Magnetic moments of GdRh4Al2Ge4 (I-42m)

The starting structure is that of EuIn2Ir4Ge4 (I-42m), with Eu replaced by Gd, In replaced by Al, and Ir replaced by Rh.

VASP relaxed the atoms and the lattice in PBE+U, with PBE PAW potentials (Al, Ge_d, Rh_pv, Gd), a 520 eV cutoff, Gaussian smearing of 0.1 eV, U = 6 eV on Gd f and 4×4×3 k-points along the computed cell's own vectors. The spins are collinear and spin–orbit coupling is left out, so no moment has an orbital part. An atom's moment is the part within a sphere round it, so the atoms' moments needn't add up to the cell's. In a test, a search of spin orders like the one below ended with antiparallel spins for three in four known antiferromagnets, and with parallel ones for seven in eight ferromagnets.

Computing times, on virtual CPUs of a shared Intel Xeon server
Method | k-points | Work | Runs | Total CPU time
PBE+U (VASP) | 4×4×3 | 1 cell of 22 atoms, relaxed | 8 | 11 h
A total includes any relaxation, mostly from another method's geometry, and further runs for band edges, spin states, other properties or references, whose cells and meshes can differ.

The PBE+U formation energy is against the pure elements, each relaxed by the same method, and has no fitted corrections. In a test on known compounds, such values lay typically 0.05 eV per atom from measured enthalpies, and over 0.18 in one case of ten. It doesn't show whether the crystal is stable against other compounds.

Net spin moment of the 22-atom cell: PBE+U gives 0.00 μB
Formation energy: PBE+U gives −0.695 eV/atom
Volume: PBE+U gives 17.85 Å³ per atom

In PBE+U the state given has antiparallel spins that cancel, and no gap or one of under 0.1 eV. Its spins started with sizes of 7 μB on Gd. The cell was doubled to hold this order. The crystal was first relaxed from a start with parallel spins, and two other patterns of signs were then tried at that geometry. The lower lay 2 meV per atom of Gd below the first state, so it was relaxed in its turn and is the one given. The first had parallel spins, with a net moment of 14.11 μB for this cell. So small a difference leaves the true order open. The relaxation kept the symmetry of the atoms and their starting spins. Any distortions of under 0.02 Å were then averaged out.

The crystal is tetragonal (I-42m). Its 22-atom cell in POSCAR format:
GdRh4Al2Ge4
1.0
0 6.6085 0
-6.6085 0 0
0 0 8.9921
Al Ge Rh Gd
4 8 8 2
Direct
0.5 0 0
0 0.5 0
0 0.5 0.5
0.5 0 0.5
0.3225 0.6775 0.8047
0.1775 0.8225 0.3047
0.8225 0.8225 0.6953
0.1775 0.1775 0.6953
0.8225 0.1775 0.3047
0.6775 0.3225 0.8047
0.3225 0.3225 0.1953
0.6775 0.6775 0.1953
0.1781 0.1781 0.4141
0.8219 0.8219 0.4141
0.1781 0.8219 0.5859
0.3219 0.6781 0.0859
0.6781 0.6781 0.9141
0.3219 0.3219 0.9141
0.6781 0.3219 0.0859
0.8219 0.1781 0.5859
0 0 0
0.5 0.5 0.5

Spin moments in μB, in the same order of atoms:
PBE+U: 0.00 0.00 0.00 0.00 0.00 0.00 0.00 0.00 0.00 0.00 0.00 0.00 0.01 0.01 0.01 −0.01 −0.01 −0.01 −0.01 0.01 6.90 −6.90